Relaxed structures: LiCu2Ge

In LiCu2Ge, every Cu atom was replaced by Co, Rh or Ag. Each began in the structure of LiCu2Ge, and the atoms and the lattice relaxed within its symmetry.

LiCu2Ge (Fm-3m), relaxed in AM05 (VASP):
{"group": "Fm-3m", "cell": {"a": 5.807}, "sites": [["Cu", "8c", 0.25, 0.25, 0.25], ["Ge", "4b", 0, 0, 0.5], ["Li", "4a", 0, 0, 0]]}

LiCu2Ge (Fm-3m), relaxed in r2SCAN+rVV10 (our DFT code):
{"group": "Fm-3m", "cell": {"a": 5.811}, "sites": [["Cu", "8c", 0.25, 0.25, 0.25], ["Ge", "4b", 0, 0, 0.5], ["Li", "4a", 0, 0, 0]]}

LiCu2Ge (Fm-3m), relaxed in r2SCAN-L (VASP):
{"group": "Fm-3m", "cell": {"a": 5.866}, "sites": [["Cu", "8c", 0.25, 0.25, 0.25], ["Ge", "4b", 0, 0, 0.5], ["Li", "4a", 0, 0, 0]]}

LiCu2Ge (Fm-3m), relaxed in HSE06 (our DFT code):
{"group": "Fm-3m", "cell": {"a": 5.888}, "sites": [["Cu", "8c", 0.25, 0.25, 0.25], ["Ge", "4b", 0, 0, 0.5], ["Li", "4a", 0, 0, 0]]}

LiCo2Ge (Fm-3m), relaxed in AM05 (VASP):
{"group": "Fm-3m", "cell": {"a": 5.52}, "sites": [["Co", "8c", 0.25, 0.25, 0.25], ["Ge", "4b", 0, 0, 0.5], ["Li", "4a", 0, 0, 0]]}

LiCo2Ge (Fm-3m), relaxed in r2SCAN+rVV10 (our DFT code):
{"group": "Fm-3m", "cell": {"a": 5.524}, "sites": [["Co", "8c", 0.25, 0.25, 0.25], ["Ge", "4b", 0, 0, 0.5], ["Li", "4a", 0, 0, 0]]}

LiCo2Ge (Fm-3m), relaxed in r2SCAN-L (VASP):
{"group": "Fm-3m", "cell": {"a": 5.567}, "sites": [["Co", "8c", 0.25, 0.25, 0.25], ["Ge", "4b", 0, 0, 0.5], ["Li", "4a", 0, 0, 0]]}

LiCo2Ge (Fm-3m), relaxed in HSE06 (our DFT code):
{"group": "Fm-3m", "cell": {"a": 5.514}, "sites": [["Co", "8c", 0.25, 0.25, 0.25], ["Ge", "4b", 0, 0, 0.5], ["Li", "4a", 0, 0, 0]]}

LiRh2Ge (Fm-3m), relaxed in r2SCAN (our DFT code):
{"group": "Fm-3m", "cell": {"a": 5.86}, "sites": [["Ge", "4b", 0, 0, 0.5], ["Li", "4a", 0, 0, 0], ["Rh", "8c", 0.25, 0.25, 0.25]]}

LiRh2Ge (Fm-3m), relaxed in PBEsol (our DFT code):
{"group": "Fm-3m", "cell": {"a": 5.836}, "sites": [["Ge", "4b", 0, 0, 0.5], ["Li", "4a", 0, 0, 0], ["Rh", "8c", 0.25, 0.25, 0.25]]}

LiRh2Ge (Fm-3m), relaxed in AM05 (VASP):
{"group": "Fm-3m", "cell": {"a": 5.829}, "sites": [["Ge", "4b", 0, 0, 0.5], ["Li", "4a", 0, 0, 0], ["Rh", "8c", 0.25, 0.25, 0.25]]}

LiRh2Ge (Fm-3m), relaxed in r2SCAN+rVV10 (our DFT code):
{"group": "Fm-3m", "cell": {"a": 5.842}, "sites": [["Ge", "4b", 0, 0, 0.5], ["Li", "4a", 0, 0, 0], ["Rh", "8c", 0.25, 0.25, 0.25]]}

LiRh2Ge (Fm-3m), relaxed in r2SCAN-L (VASP):
{"group": "Fm-3m", "cell": {"a": 5.901}, "sites": [["Ge", "4b", 0, 0, 0.5], ["Li", "4a", 0, 0, 0], ["Rh", "8c", 0.25, 0.25, 0.25]]}

LiRh2Ge (Fm-3m), relaxed in HSE06 (our DFT code):
{"group": "Fm-3m", "cell": {"a": 5.835}, "sites": [["Ge", "4b", 0, 0, 0.5], ["Li", "4a", 0, 0, 0], ["Rh", "8c", 0.25, 0.25, 0.25]]}

LiAg2Ge (Fm-3m), relaxed in r2SCAN (our DFT code):
{"group": "Fm-3m", "cell": {"a": 6.365}, "sites": [["Ag", "8c", 0.25, 0.25, 0.25], ["Ge", "4b", 0, 0, 0.5], ["Li", "4a", 0, 0, 0]]}

LiAg2Ge (Fm-3m), relaxed in AM05 (VASP):
{"group": "Fm-3m", "cell": {"a": 6.3}, "sites": [["Ag", "8c", 0.25, 0.25, 0.25], ["Ge", "4b", 0, 0, 0.5], ["Li", "4a", 0, 0, 0]]}

LiAg2Ge (Fm-3m), relaxed in r2SCAN+rVV10 (our DFT code):
{"group": "Fm-3m", "cell": {"a": 6.328}, "sites": [["Ag", "8c", 0.25, 0.25, 0.25], ["Ge", "4b", 0, 0, 0.5], ["Li", "4a", 0, 0, 0]]}

LiAg2Ge (Fm-3m), relaxed in r2SCAN-L (VASP):
{"group": "Fm-3m", "cell": {"a": 6.417}, "sites": [["Ag", "8c", 0.25, 0.25, 0.25], ["Ge", "4b", 0, 0, 0.5], ["Li", "4a", 0, 0, 0]]}

LiAg2Ge (Fm-3m), relaxed in HSE06 (our DFT code):
{"group": "Fm-3m", "cell": {"a": 6.385}, "sites": [["Ag", "8c", 0.25, 0.25, 0.25], ["Ge", "4b", 0, 0, 0.5], ["Li", "4a", 0, 0, 0]]}

LiRh2Ge (Fm-3m), held on the lattice of LiCu2Ge, relaxed in r2SCAN (our DFT code):
{"group": "Fm-3m", "cell": {"a": 5.834}, "sites": [["Ge", "4b", 0, 0, 0.5], ["Li", "4a", 0, 0, 0], ["Rh", "8c", 0.25, 0.25, 0.25]]}

LiRh2Ge (Fm-3m), held on the lattice of LiCu2Ge, relaxed in PBEsol (our DFT code):
{"group": "Fm-3m", "cell": {"a": 5.805}, "sites": [["Ge", "4b", 0, 0, 0.5], ["Li", "4a", 0, 0, 0], ["Rh", "8c", 0.25, 0.25, 0.25]]}

LiRh2Ge (Fm-3m), held on the lattice of LiCu2Ge, relaxed in AM05 (VASP):
{"group": "Fm-3m", "cell": {"a": 5.807}, "sites": [["Ge", "4b", 0, 0, 0.5], ["Li", "4a", 0, 0, 0], ["Rh", "8c", 0.25, 0.25, 0.25]]}

LiRh2Ge (Fm-3m), held on the lattice of LiCu2Ge, relaxed in r2SCAN+rVV10 (our DFT code):
{"group": "Fm-3m", "cell": {"a": 5.811}, "sites": [["Ge", "4b", 0, 0, 0.5], ["Li", "4a", 0, 0, 0], ["Rh", "8c", 0.25, 0.25, 0.25]]}

LiRh2Ge (Fm-3m), held on the lattice of LiCu2Ge, relaxed in r2SCAN-L (VASP):
{"group": "Fm-3m", "cell": {"a": 5.866}, "sites": [["Ge", "4b", 0, 0, 0.5], ["Li", "4a", 0, 0, 0], ["Rh", "8c", 0.25, 0.25, 0.25]]}

LiRh2Ge (Fm-3m), held on the lattice of LiCu2Ge, relaxed in HSE06 (our DFT code):
{"group": "Fm-3m", "cell": {"a": 5.888}, "sites": [["Ge", "4b", 0, 0, 0.5], ["Li", "4a", 0, 0, 0], ["Rh", "8c", 0.25, 0.25, 0.25]]}
